Relaxed structures: SrBi2O4

Biaxial strain was applied to SrBi2O4 in the (100) plane. Positive strain is tensile. The atoms and the rest of the lattice relaxed, so that the only stress is the imposed one.

SrBi2O4 (C2/m), relaxed in HSE06+D3 (VASP):
{"group": "C2/m", "cell": {"a": 19.746, "b": 4.312, "c": 6.273, "beta": 97.05}, "sites": [["Bi", "4i", 0.0837, 0.5, 0.2779], ["Bi", "4i", 0.0958, 0, 0.8365], ["O", "4i", 0.0894, 0.5, 0.9408], ["O", "4i", 0.0948, 0, 0.1772], ["O", "4i", 0.1833, 0.5, 0.3981], ["O", "4i", 0.198, 0, 0.8609], ["Sr", "4i", 0.2409, 0, 0.254]]}

SrBi2O4 (C2/m), relaxed in rev-vdW-DF2 (VASP):
{"group": "C2/m", "cell": {"a": 19.268, "b": 4.367, "c": 6.074, "beta": 93.89}, "sites": [["Bi", "4i", 0.0746, 0.5, 0.2758], ["Bi", "4i", 0.0996, 0, 0.814], ["O", "4i", 0.0899, 0.5, 0.9249], ["O", "4i", 0.0904, 0, 0.173], ["O", "4i", 0.1745, 0.5, 0.4215], ["O", "4i", 0.2053, 0, 0.8534], ["Sr", "4i", 0.2351, 0, 0.2597]]}

SrBi2O4 (C2/m), -1% biaxial strain in the (100) plane, relaxed in HSE06+D3 (VASP):
{"group": "C2/m", "cell": {"a": 19.755, "b": 4.27, "c": 6.204, "beta": 96.16}, "sites": [["Bi", "4i", 0.082, 0.5, 0.2799], ["Bi", "4i", 0.0974, 0, 0.8311], ["O", "4i", 0.0892, 0.5, 0.9389], ["O", "4i", 0.0943, 0, 0.176], ["O", "4i", 0.1809, 0.5, 0.4039], ["O", "4i", 0.1994, 0, 0.8599], ["Sr", "4i", 0.2393, 0, 0.2555]]}

SrBi2O4 (C2/m), -1% biaxial strain in the (100) plane, relaxed in rev-vdW-DF2 (VASP):
{"group": "C2/m", "cell": {"a": 19.375, "b": 4.323, "c": 6.013, "beta": 93.43}, "sites": [["Bi", "4i", 0.0738, 0.5, 0.2764], ["Bi", "4i", 0.1013, 0, 0.8071], ["O", "4i", 0.0892, 0.5, 0.9216], ["O", "4i", 0.0913, 0, 0.1712], ["O", "4i", 0.1727, 0.5, 0.4266], ["O", "4i", 0.2063, 0, 0.8513], ["Sr", "4i", 0.2336, 0, 0.2614]]}

SrBi2O4 (C2/m), -1% biaxial strain in the (100) plane, relaxed in r2SCAN+D3(BJ) (VASP):
{"group": "C2/m", "cell": {"a": 19.355, "b": 4.294, "c": 5.945, "beta": 93.17}, "sites": [["Bi", "4i", 0.0742, 0.5, 0.2755], ["Bi", "4i", 0.1021, 0, 0.8059], ["O", "4i", 0.0917, 0, 0.1701], ["O", "4i", 0.0927, 0.5, 0.9229], ["O", "4i", 0.1717, 0.5, 0.4274], ["O", "4i", 0.2062, 0, 0.8482], ["Sr", "4i", 0.2334, 0, 0.2622]]}

SrBi2O4 (C2/m), -2% biaxial strain in the (100) plane, relaxed in HSE06+D3 (VASP):
{"group": "C2/m", "cell": {"a": 19.796, "b": 4.227, "c": 6.14, "beta": 95.41}, "sites": [["Bi", "4i", 0.0806, 0.5, 0.2819], ["Bi", "4i", 0.0989, 0, 0.8257], ["O", "4i", 0.0886, 0.5, 0.9369], ["O", "4i", 0.0945, 0, 0.1749], ["O", "4i", 0.1788, 0.5, 0.4094], ["O", "4i", 0.2006, 0, 0.8588], ["Sr", "4i", 0.2377, 0, 0.2571]]}

SrBi2O4 (C2/m), -2% biaxial strain in the (100) plane, relaxed in rev-vdW-DF2 (VASP):
{"group": "C2/m", "cell": {"a": 19.509, "b": 4.28, "c": 5.952, "beta": 93.0}, "sites": [["Bi", "4i", 0.073, 0.5, 0.2761], ["Bi", "4i", 0.1033, 0, 0.7994], ["O", "4i", 0.0883, 0.5, 0.9173], ["O", "4i", 0.0927, 0, 0.1691], ["O", "4i", 0.1709, 0.5, 0.4318], ["O", "4i", 0.2074, 0, 0.8489], ["Sr", "4i", 0.232, 0, 0.263]]}

SrBi2O4 (C2/m), -2% biaxial strain in the (100) plane, relaxed in r2SCAN+D3(BJ) (VASP):
{"group": "C2/m", "cell": {"a": 19.489, "b": 4.251, "c": 5.885, "beta": 92.84}, "sites": [["Bi", "4i", 0.0735, 0.5, 0.2752], ["Bi", "4i", 0.1038, 0, 0.7984], ["O", "4i", 0.092, 0.5, 0.919], ["O", "4i", 0.0928, 0, 0.1681], ["O", "4i", 0.1701, 0.5, 0.4319], ["O", "4i", 0.2071, 0, 0.8456], ["Sr", "4i", 0.2319, 0, 0.2637]]}

SrBi2O4 (C2/m), -3% biaxial strain in the (100) plane, relaxed in HSE06+D3 (VASP):
{"group": "C2/m", "cell": {"a": 19.856, "b": 4.183, "c": 6.076, "beta": 94.6}, "sites": [["Bi", "4i", 0.0793, 0.5, 0.2827], ["Bi", "4i", 0.101, 0, 0.8188], ["O", "4i", 0.0884, 0.5, 0.9336], ["O", "4i", 0.0953, 0, 0.1732], ["O", "4i", 0.1764, 0.5, 0.4163], ["O", "4i", 0.2022, 0, 0.8572], ["Sr", "4i", 0.2358, 0, 0.2589]]}

SrBi2O4 (C2/m), -3% biaxial strain in the (100) plane, relaxed in rev-vdW-DF2 (VASP):
{"group": "C2/m", "cell": {"a": 19.68, "b": 4.236, "c": 5.892, "beta": 92.62}, "sites": [["Bi", "4i", 0.0724, 0.5, 0.2756], ["Bi", "4i", 0.1051, 0, 0.7915], ["O", "4i", 0.0863, 0.5, 0.9121], ["O", "4i", 0.0943, 0, 0.167], ["O", "4i", 0.1693, 0.5, 0.4358], ["O", "4i", 0.2082, 0, 0.8466], ["Sr", "4i", 0.2305, 0, 0.2645]]}

SrBi2O4 (C2/m), -3% biaxial strain in the (100) plane, relaxed in r2SCAN+D3(BJ) (VASP):
{"group": "C2/m", "cell": {"a": 19.652, "b": 4.207, "c": 5.825, "beta": 92.53}, "sites": [["Bi", "4i", 0.0729, 0.5, 0.2752], ["Bi", "4i", 0.1053, 0, 0.7909], ["O", "4i", 0.0903, 0.5, 0.9144], ["O", "4i", 0.0942, 0, 0.1664], ["O", "4i", 0.1687, 0.5, 0.435], ["O", "4i", 0.2077, 0, 0.8433], ["Sr", "4i", 0.2305, 0, 0.2652]]}

SrBi2O4 (C2/m), -3% biaxial strain in the (100) plane, other dimensions held, relaxed in HSE06+D3 (VASP):
{"group": "C2/m", "cell": {"a": 19.726, "b": 4.183, "c": 6.081, "beta": 96.74}, "sites": [["Bi", "4i", 0.0789, 0.5, 0.2751], ["Bi", "4i", 0.0975, 0, 0.8116], ["O", "4i", 0.0851, 0.5, 0.9252], ["O", "4i", 0.0932, 0, 0.1649], ["O", "4i", 0.1782, 0.5, 0.4057], ["O", "4i", 0.1998, 0, 0.854], ["Sr", "4i", 0.2367, 0, 0.2568]]}

SrBi2O4 (C2/m), -3% biaxial strain in the (100) plane, other dimensions held, relaxed in rev-vdW-DF2 (VASP):
{"group": "C2/m", "cell": {"a": 19.267, "b": 4.236, "c": 5.892, "beta": 93.77}, "sites": [["Bi", "4i", 0.0701, 0.5, 0.2718], ["Bi", "4i", 0.1025, 0, 0.7875], ["O", "4i", 0.0858, 0.5, 0.9097], ["O", "4i", 0.091, 0, 0.1621], ["O", "4i", 0.1694, 0.5, 0.4346], ["O", "4i", 0.2077, 0, 0.8458], ["Sr", "4i", 0.2305, 0, 0.2636]]}

SrBi2O4 (C2/m), -3% biaxial strain in the (100) plane, other dimensions held, relaxed in r2SCAN+D3(BJ) (VASP):
{"group": "C2/m", "cell": {"a": 19.244, "b": 4.207, "c": 5.825, "beta": 93.43}, "sites": [["Bi", "4i", 0.0706, 0.5, 0.2715], ["Bi", "4i", 0.103, 0, 0.7873], ["O", "4i", 0.09, 0.5, 0.9125], ["O", "4i", 0.0911, 0, 0.162], ["O", "4i", 0.1683, 0.5, 0.4349], ["O", "4i", 0.2074, 0, 0.8425], ["Sr", "4i", 0.2304, 0, 0.2643]]}
